Relaxed structures: MgZnHf2O6

In MgZnHf2O6, every Hf atom was replaced by Ti, Ge, Zr or Sn. Each began in the structure of MgZnHf2O6, and the atoms and the lattice relaxed within its symmetry.

MgZnHf2O6 (R3), relaxed in PBE (Quantum ESPRESSO):
{"group": "R3", "cell": {"a": 5.325, "c": 14.438}, "sites": [["Hf", "3a", 0, 0, 0.002], ["Hf", "3a", 0, 0, 0.4954], ["Mg", "3a", 0, 0, 0.7058], ["O", "9b", 0.0114, 0.6956, 0.0948], ["O", "9b", 0.0148, 0.3077, 0.5981], ["Zn", "3a", 0, 0, 0.2233]]}

MgZnTi2O6 (R3), relaxed in PBE (Quantum ESPRESSO):
{"group": "R3", "cell": {"a": 5.127, "c": 13.922}, "sites": [["Mg", "3a", 0, 0, 0.2929], ["O", "9b", 0.0403, 0.6985, 0.5681], ["O", "9b", 0.0459, 0.345, 0.0661], ["Ti", "3a", 0, 0, 0.0054], ["Ti", "3a", 0, 0, 0.5086], ["Zn", "3a", 0, 0, 0.7853]]}

MgZnTi2O6 (R3), relaxed in PBEsol (VASP):
{"group": "R3", "cell": {"a": 5.073, "c": 13.712}, "sites": [["Mg", "3a", 0, 0, 0.2925], ["O", "9b", 0.0419, 0.698, 0.5684], ["O", "9b", 0.0461, 0.3468, 0.0668], ["Ti", "3a", 0, 0, 0.0042], ["Ti", "3a", 0, 0, 0.5073], ["Zn", "3a", 0, 0, 0.7852]]}

MgZnGe2O6 (R3), relaxed in PBE (Quantum ESPRESSO):
{"group": "R3", "cell": {"a": 5.08, "c": 13.322}, "sites": [["Ge", "3a", 0, 0, 0.5042], ["Ge", "3a", 0, 0, 0.9997], ["Mg", "3a", 0, 0, 0.2897], ["O", "9b", 0.0494, 0.7027, 0.5711], ["O", "9b", 0.0552, 0.3496, 0.0697], ["Zn", "3a", 0, 0, 0.7789]]}

MgZnGe2O6 (R3), relaxed in PBEsol (VASP):
{"group": "R3", "cell": {"a": 5.024, "c": 13.136}, "sites": [["Ge", "3a", 0, 0, 0.0007], ["Ge", "3a", 0, 0, 0.4964], ["Mg", "3a", 0, 0, 0.7111], ["O", "9b", 0.0137, 0.6299, 0.762], ["O", "9b", 0.0164, 0.3886, 0.2632], ["Zn", "3a", 0, 0, 0.2216]]}

MgZnZr2O6 (R3), relaxed in PBEsol (VASP):
{"group": "R3", "cell": {"a": 5.287, "c": 14.269}, "sites": [["Mg", "3a", 0, 0, 0.2946], ["O", "9b", 0.0289, 0.6709, 0.5691], ["O", "9b", 0.0373, 0.3635, 0.0669], ["Zn", "3a", 0, 0, 0.7843], ["Zr", "3a", 0, 0, 0.0018], ["Zr", "3a", 0, 0, 0.5062]]}

MgZnSn2O6 (R3), relaxed in PBE (Quantum ESPRESSO):
{"group": "R3", "cell": {"a": 5.326, "c": 14.216}, "sites": [["Mg", "3a", 0, 0, 0.2938], ["O", "9b", 0.0312, 0.6723, 0.5696], ["O", "9b", 0.0399, 0.3637, 0.0679], ["Sn", "3a", 0, 0, 0.0002], ["Sn", "3a", 0, 0, 0.5043], ["Zn", "3a", 0, 0, 0.7839]]}

MgZnSn2O6 (R3), relaxed in PBEsol (VASP):
{"group": "R3", "cell": {"a": 5.27, "c": 14.038}, "sites": [["Mg", "3a", 0, 0, 0.2937], ["O", "9b", 0.0318, 0.6712, 0.5692], ["O", "9b", 0.039, 0.3647, 0.0678], ["Sn", "3a", 0, 0, 0.0007], ["Sn", "3a", 0, 0, 0.5043], ["Zn", "3a", 0, 0, 0.7851]]}

MgZnTi2O6 (R3), held on the lattice of MgZnHf2O6, relaxed in PBE (Quantum ESPRESSO) (doubtful):
{"group": "R3", "cell": {"a": 5.325, "c": 14.427}, "sites": [["Mg", "3a", 0, 0, 0.7057], ["O", "9b", 0.0023, 0.6276, 0.7672], ["O", "9b", 0.0047, 0.3774, 0.2694], ["Ti", "3a", 0, 0, 0.4877], ["Ti", "3a", 0, 0, 0.9905], ["Zn", "3a", 0, 0, 0.2115]]}

MgZnTi2O6 (R3), held on the lattice of MgZnHf2O6, relaxed in PBEsol (VASP):
{"group": "R3", "cell": {"a": 5.256, "c": 14.204}, "sites": [["Mg", "3a", 0, 0, 0.7064], ["O", "9b", 0.0054, 0.6278, 0.7666], ["O", "9b", 0.0072, 0.3783, 0.2684], ["Ti", "3a", 0, 0, 0.4897], ["Ti", "3a", 0, 0, 0.9922], ["Zn", "3a", 0, 0, 0.2118]]}
